Relaxed structures: CsBr

Films of CsBr with (110) faces were cut to different thicknesses. Each has the bulk's composition, and bare surfaces. The in-plane lattice was held at the bulk's, and all atoms relaxed.

The (110) surface of CsBr (Pm-3m), 6.0 Å film, relaxed in PBEsol (Quantum ESPRESSO):
4
Lattice="4.2345 0 0 0 5.9885 0 0 0 16.0038" pbc="T T F"
Br 2.117 0 6.545
Cs 0 2.994 6.568
Cs 0 0 9.436
Br 2.117 2.994 9.458

The (110) surface of CsBr (Pm-3m), 9.0 Å film, relaxed in PBEsol (Quantum ESPRESSO):
6
Lattice="4.2345 0 0 0 5.9885 0 0 0 19.0075" pbc="T T F"
Br 2.117 0 6.532
Cs 0 2.994 6.562
Cs 0 0 9.504
Br 2.117 2.994 9.504
Cs 0 2.994 12.446
Br 2.117 0 12.475

The (110) surface of CsBr (Pm-3m), 12.0 Å film, relaxed in PBEsol (Quantum ESPRESSO):
8
Lattice="4.2345 0 0 0 5.9885 0 0 0 22.0113" pbc="T T F"
Br 2.117 0 6.539
Cs 0 2.994 6.564
Cs 0 0 9.495
Br 2.117 2.994 9.493
Br 2.117 0 12.518
Cs 0 2.994 12.517
Cs 0 0 15.448
Br 2.117 2.994 15.473

The (110) surface of CsBr (Pm-3m), 15.0 Å film, relaxed in PBEsol (Quantum ESPRESSO):
10
Lattice="4.2345 0 0 0 5.9885 0 0 0 25.015" pbc="T T F"
Br 2.117 0 6.537
Cs 0 2.994 6.564
Cs 0 0 9.496
Br 2.117 2.994 9.497
Br 2.117 0 12.508
Cs 0 2.994 12.508
Cs 0 0 15.519
Br 2.117 2.994 15.518
Br 2.117 0 18.478
Cs 0 2.994 18.451
